Relaxed structures: La2Pd3Si3

In La2Pd3Si3, one Pd atom in 12 (site 1 of 3) was replaced by Ag or Pt. All runs used one cell of 32 atoms, in which the atoms and the lattice relaxed.

La2Pd3Si3 (Pmmn), relaxed in r2SCAN:
{"group": "Pmmn", "origin": 2, "cell": {"a": 4.275, "b": 4.282, "c": 17.311}, "sites": [["La", "2a", 0.25, 0.25, 0.1468], ["La", "2b", 0.25, 0.75, 0.6456], ["Pd", "2a", 0.25, 0.25, 0.5023], ["Pd", "2a", 0.25, 0.25, 0.7859], ["Pd", "2b", 0.25, 0.75, 0.9972], ["Si", "2a", 0.25, 0.25, 0.9278], ["Si", "2b", 0.25, 0.75, 0.2877], ["Si", "2b", 0.25, 0.75, 0.427]]}

La2Pd3Si3 (Pmmn), relaxed in PBEsol:
{"group": "Pmmn", "origin": 2, "cell": {"a": 4.224, "b": 4.228, "c": 17.225}, "sites": [["La", "2a", 0.25, 0.25, 0.1471], ["La", "2b", 0.25, 0.75, 0.6458], ["Pd", "2a", 0.25, 0.25, 0.5021], ["Pd", "2a", 0.25, 0.25, 0.7856], ["Pd", "2b", 0.25, 0.75, 0.9974], ["Si", "2a", 0.25, 0.25, 0.9269], ["Si", "2b", 0.25, 0.75, 0.2875], ["Si", "2b", 0.25, 0.75, 0.4265]]}

Ag substituting for Pd (site 1 of 3) in La2Pd3Si3 (Pmmn), 1 in 12, relaxed in r2SCAN:
32
Lattice="-4.2831 4.2793 0 4.2831 4.2793 0 0 -4.2793 -17.3839" pbc="T T T"
Pd 0 -2.139 -17.337
Pd 0 2.139 -17.337
Si -2.142 2.14 -16.132
Si 2.142 2.14 -16.132
La 0 0 -14.851
La 0 4.279 -14.846
Pd -2.142 2.14 -13.672
Pd 2.142 2.14 -13.672
Si -2.132 0 -12.412
Si 2.132 0 -12.412
La 0 -2.148 -11.241
La 0 2.148 -11.241
Si -2.069 0 -10.012
Si 2.069 0 -10.012
Pd 0 0 -8.653
Pd -2.142 2.14 -8.733
Pd 2.142 2.14 -8.733
Ag 0 4.279 -8.664
Si 0 2.078 -7.371
Si 0 6.48 -7.371
La -2.135 4.279 -6.142
La 2.135 4.279 -6.142
Si 0 2.131 -4.971
Si 0 6.428 -4.971
Pd 0 0 -3.7
Pd 0 4.279 -3.711
La -2.142 2.14 -2.539
La 2.142 2.14 -2.539
Si 0 4.279 -1.254
Si 0 0 -1.245
Pd -2.14 4.279 -0.045
Pd 2.14 4.279 -0.045

Ag substituting for Pd (site 1 of 3) in La2Pd3Si3 (Pmmn), 1 in 12, relaxed in PBEsol:
32
Lattice="-4.2293 4.2278 0 4.2293 4.2278 0 0 -4.2278 -17.2924" pbc="T T T"
Pd 0 -2.113 -17.251
Pd 0 2.113 -17.251
Si -2.115 2.114 -16.032
Si 2.115 2.114 -16.032
La 0 0 -14.767
La 0 4.228 -14.76
Pd -2.115 2.114 -13.594
Pd 2.115 2.114 -13.594
Si -2.106 0 -12.348
Si 2.106 0 -12.348
La 0 -2.121 -11.185
La 0 2.121 -11.185
Si -2.049 0 -9.961
Si 2.049 0 -9.961
Pd -2.115 2.114 -8.684
Pd 2.115 2.114 -8.684
Pd 0 0 -8.609
Ag 0 4.228 -8.622
Si 0 2.06 -7.331
Si 0 6.395 -7.331
La -2.109 4.228 -6.107
La 2.109 4.228 -6.107
Si 0 2.108 -4.944
Si 0 6.348 -4.944
Pd 0 0 -3.689
Pd 0 4.228 -3.697
La -2.115 2.114 -2.532
La 2.115 2.114 -2.532
Si 0 0 -1.256
Si 0 4.228 -1.261
Pd -2.114 4.228 -0.041
Pd 2.114 4.228 -0.041

Pt substituting for Pd (site 1 of 3) in La2Pd3Si3 (Pmmn), 1 in 12, relaxed in r2SCAN:
32
Lattice="-4.2808 4.276 0 4.2808 4.276 0 0 -4.276 -17.3049" pbc="T T T"
Pd 0 -2.138 -17.257
Pd 0 2.138 -17.257
Si -2.14 2.138 -16.056
Si 2.14 2.138 -16.056
La 0 0 -14.758
La 0 4.276 -14.768
Pd -2.14 2.138 -13.602
Pd 2.14 2.138 -13.602
Si -2.147 0 -12.328
Si 2.147 0 -12.328
La 0 -2.135 -11.175
La 0 2.135 -11.175
Si -2.161 0 -9.912
Si 2.161 0 -9.912
Pd -2.14 2.138 -8.696
Pd 2.14 2.138 -8.696
Pd 0 0 -8.612
Pt 0 4.276 -8.6
Si 0 2.149 -7.392
Si 0 6.403 -7.392
La -2.144 4.276 -6.129
La 2.144 4.276 -6.129
Si 0 2.145 -4.976
Si 0 6.408 -4.976
Pd 0 0 -3.712
Pd 0 4.276 -3.705
La -2.14 2.138 -2.539
La 2.14 2.138 -2.539
Si 0 0 -1.253
Si 0 4.276 -1.251
Pd -2.141 4.276 -0.048
Pd 2.141 4.276 -0.048

Pt substituting for Pd (site 1 of 3) in La2Pd3Si3 (Pmmn), 1 in 12, relaxed in PBEsol:
32
Lattice="-4.2263 4.2243 0 4.2263 4.2243 0 0 -4.2243 -17.2281" pbc="T T T"
Pd 0 -2.112 -17.184
Pd 0 2.112 -17.184
Si -2.113 2.112 -15.969
Si 2.113 2.112 -15.969
La 0 0 -14.689
La 0 4.224 -14.698
Pd -2.113 2.112 -13.537
Pd 2.113 2.112 -13.537
Si -2.12 0 -12.28
Si 2.12 0 -12.28
La 0 -2.111 -11.129
La 0 2.111 -11.129
Si -2.124 0 -9.882
Si 2.124 0 -9.882
Pd -2.113 2.112 -8.653
Pd 2.113 2.112 -8.653
Pd 0 0 -8.58
Pt 0 4.224 -8.566
Si 0 2.114 -7.345
Si 0 6.335 -7.345
La -2.116 4.224 -6.099
La 2.116 4.224 -6.099
Si 0 2.117 -4.947
Si 0 6.332 -4.947
Pd 0 0 -3.698
Pd 0 4.224 -3.693
La -2.113 2.112 -2.532
La 2.113 2.112 -2.532
Si 0 0 -1.262
Si 0 4.224 -1.26
Pd -2.113 4.224 -0.044
Pd 2.113 4.224 -0.044
